Relaxed structures: TiVO4

A uniaxial stress strained TiVO4 along [001]. Positive strain is tensile. The atoms and the rest of the lattice relaxed, so that the only stress is the imposed one.

TiVO4 (I-4m2), -1.2% uniaxial strain along [001], spin-polarized, relaxed in PBE (VASP):
{"group": "I-4m2", "cell": {"a": 3.784, "c": 9.461}, "sites": [["O", "4e", 0, 0, 0.213], ["O", "4f", 0, 0.5, 0.5443], ["Ti", "2a", 0, 0, 0], ["V", "2d", 0, 0.5, 0.75]]}

TiVO4 (I-4m2), -2.4% uniaxial strain along [001], spin-polarized, relaxed in PBE (VASP):
{"group": "I-4m2", "cell": {"a": 3.796, "c": 9.347}, "sites": [["O", "4e", 0, 0, 0.2148], ["O", "4f", 0, 0.5, 0.5426], ["Ti", "2a", 0, 0, 0], ["V", "2d", 0, 0.5, 0.75]]}

TiVO4 (I-4m2), -3.6% uniaxial strain along [001], spin-polarized, relaxed in PBE (VASP):
{"group": "I-4m2", "cell": {"a": 3.808, "c": 9.232}, "sites": [["O", "4e", 0, 0, 0.2166], ["O", "4f", 0, 0.5, 0.5408], ["Ti", "2a", 0, 0, 0], ["V", "2d", 0, 0.5, 0.75]]}

TiVO4 (I-4m2), -3.6% uniaxial strain along [001], other dimensions held, spin-polarized, relaxed in PBE (VASP):
{"group": "I-4m2", "cell": {"a": 3.771, "c": 9.232}, "sites": [["O", "4e", 0, 0, 0.2171], ["O", "4f", 0, 0.5, 0.5408], ["Ti", "2a", 0, 0, 0], ["V", "2d", 0, 0.5, 0.75]]}
